HfRuGa5 (P4/mmm)

The starting structure is a calculated one from the Alexandria database (agm002151281).

Structure relaxed by r2SCAN in a DFT program. Relaxed separately: the hybrid HSE06 and PBEsol.

Computing times, on virtual CPUs of a shared AMD EPYC server
Method | k-points | One run
r2SCAN | 9×9×6 | 57 s on 1 CPU
PBEsol | 9×9×6 | 37 s on 1 CPU
r2SCAN+rVV10 | 9×9×6 | 30 s on 1 CPU
HSE06 | 7×7×5 | 42 s on 4 CPUs
PBEsol+DMFT (w2dynamics) | 10×10×6 | not given
One run is the wall time to compute the 7-atom cell from scratch, at fixed geometry with those k-points, plus any analysis of its bands, orbitals and charges, which differs between methods. DMFT's k-points and times are for primitive cells, which can have fewer atoms, and one run covers its bands and all the iterations of its loop.

The resistivity is only the part that phonons cause in a perfect, ordered crystal, by the Boltzmann equation with harmonic phonons and no thermal expansion. In tests, half of 74 compounds measured 1.1 to 2 times r2SCAN's value, or 1.2 to 2.1 times PBEsol's, in part from their defects. A quarter measured more, carbides often several times as much, and a few about a third less than was computed. Spin-orbit coupling is left out, and can matter with Hf: in tests with Ta, W, Re, Ir and Pt, leaving it out put the resistivity 4 to 36% low. The mean over directions is the inverse of the mean conductivity, and is near a polycrystal's value. HSE06 tends to make a metal's bands too wide and its moments too large, so a GGA is often nearer to measurement. The density of states is a broadened average over interpolated bands, and can be 20% or more from the value at the Fermi level itself. A review of the runs doubts the density of states from HSE06, as the k-mesh, or the interpolation on it, may be too coarse.

Property | r2SCAN | HSE06 | PBEsol
Formation energy (eV/atom) | −0.400 | −0.455 | −0.395
Volume per atom (Å³) | 16.69 | 16.80 | 16.49
Resistivity from phonons at 300 K (mean over directions), in μΩ cm | 24.1 | n/a | 21.6
Bulk modulus (GPa) | n/a | 121 | 122
Density of states at E_F (states/eV per atom) | 0.34 | 0.30 | 0.37
Shear modulus (GPa) | n/a | 53 | 49

It has no band gap in r2SCAN, and the states at the Fermi level are mainly Ga p and Ru d. It has none in HSE06 either. Dynamical mean-field theory (PBEsol+DMFT in w2dynamics; U = 4.7 eV and J = 0.62 eV on Ru d) describes the paramagnet at 600 K. Such results depend on U and J. The paramagnet is a Fermi liquid. It has a mass enhancement of 1.0 and no large unscreened d moment.

At 0 K, r2SCAN finds no imaginary vibration in a supercell of 126 atoms.

The crystal is tetragonal (P4/mmm). Its primitive cell in fractional coordinates:
a, b, c = 4.192, 4.192, 6.649 Å; α, β, γ = 90°, 90°, 90°
Ga 0.5 0.5 0
Ga 0 0.5 0.2969
Ga 0 0.5 0.7031
Ga 0.5 0 0.2969
Ga 0.5 0 0.7031
Ru 0 0 0.5
Hf 0 0 0